Relaxed structures: Ni2InBi

Biaxial strain was applied to Ni2InBi in the (010) plane. Positive strain is tensile. Indices refer to the conventional cell of the ordered crystal (Pmn21). The atoms and the rest of the lattice relaxed, so that the only stress is the imposed one.

Ni2InBi (Pmn21), relaxed in revTPSS (VASP):
{"group": "Pmn2_1", "cell": {"a": 4.034, "b": 6.355, "c": 5.266}, "sites": [["Bi", "2a", 0, 0.0799, 0.1229], ["In", "2a", 0, 0.5716, 0.8868], ["Ni", "2a", 0, 0.2317, 0.6041], ["Ni", "2a", 0, 0.7024, 0.3863]]}

Ni2InBi (Pmn21), +1.5% biaxial strain in the (010) plane, relaxed in PBE (VASP):
{"group": "Pmn2_1", "cell": {"a": 4.139, "b": 6.403, "c": 5.436}, "sites": [["Bi", "2a", 0, 0.0792, 0.1255], ["In", "2a", 0, 0.5715, 0.8875], ["Ni", "2a", 0, 0.2373, 0.6009], ["Ni", "2a", 0, 0.7027, 0.3862]]}

Ni2InBi (Pmn21), +3% biaxial strain in the (010) plane, relaxed in PBE (VASP):
{"group": "Pmn2_1", "cell": {"a": 4.2, "b": 6.277, "c": 5.516}, "sites": [["Bi", "2a", 0, 0.0784, 0.1259], ["In", "2a", 0, 0.5723, 0.8888], ["Ni", "2a", 0, 0.2401, 0.5975], ["Ni", "2a", 0, 0.7016, 0.3878]]}

Ni2InBi (Pmn21), +4.5% biaxial strain in the (010) plane, relaxed in PBE (VASP) (doubtful):
{"group": "Pmn2_1", "cell": {"a": 4.262, "b": 6.152, "c": 5.597}, "sites": [["Bi", "2a", 0, 0.0777, 0.127], ["In", "2a", 0, 0.5728, 0.8894], ["Ni", "2a", 0, 0.242, 0.5931], ["Ni", "2a", 0, 0.701, 0.3905]]}

Ni2InBi (Pmn21), +4.5% biaxial strain in the (010) plane, relaxed in revTPSS (VASP):
{"group": "Pmn2_1", "cell": {"a": 4.215, "b": 5.977, "c": 5.504}, "sites": [["Bi", "2a", 0, 0.0801, 0.1232], ["In", "2a", 0, 0.5755, 0.8899], ["Ni", "2a", 0, 0.2374, 0.5952], ["Ni", "2a", 0, 0.6999, 0.3917]]}

Ni2InBi (Pmn21), +4.5% biaxial strain in the (010) plane, other dimensions held, relaxed in PBE (VASP):
{"group": "Pmn2_1", "cell": {"a": 4.262, "b": 6.553, "c": 5.597}, "sites": [["Bi", "2a", 0, 0.0774, 0.1294], ["In", "2a", 0, 0.5683, 0.8918], ["Ni", "2a", 0, 0.2458, 0.6005], ["Ni", "2a", 0, 0.7026, 0.3784]]}
